Relaxed structures: SiSn

Biaxial strain was applied to SiSn in the (010) plane. Positive strain is tensile. The atoms and the rest of the lattice relaxed, so that the only stress is the imposed one.

SiSn (Fmmm), -1.2% biaxial strain in the (010) plane, relaxed in PBEsol (VASP):
{"group": "Fmmm", "cell": {"a": 4.082, "b": 10.054, "c": 10.861}, "sites": [["Si", "8h", 0, 0.1877, 0], ["Sn", "8i", 0, 0, 0.1655]]}

SiSn (Fmmm), -2.4% biaxial strain in the (010) plane, relaxed in PBEsol (VASP):
{"group": "Fmmm", "cell": {"a": 4.032, "b": 10.169, "c": 10.729}, "sites": [["Si", "8h", 0, 0.188, 0], ["Sn", "8i", 0, 0, 0.1641]]}

SiSn (Fmmm), -3.6% biaxial strain in the (010) plane, relaxed in PBEsol (VASP):
{"group": "Fmmm", "cell": {"a": 3.983, "b": 10.311, "c": 10.598}, "sites": [["Si", "8h", 0, 0.1884, 0], ["Sn", "8i", 0, 0, 0.1618]]}

SiSn (Fmmm), -3.6% biaxial strain in the (010) plane, other dimensions held, relaxed in PBEsol (VASP):
{"group": "Fmmm", "cell": {"a": 3.983, "b": 9.951, "c": 10.598}, "sites": [["Si", "8h", 0, 0.1884, 0], ["Sn", "8i", 0, 0, 0.1644]]}
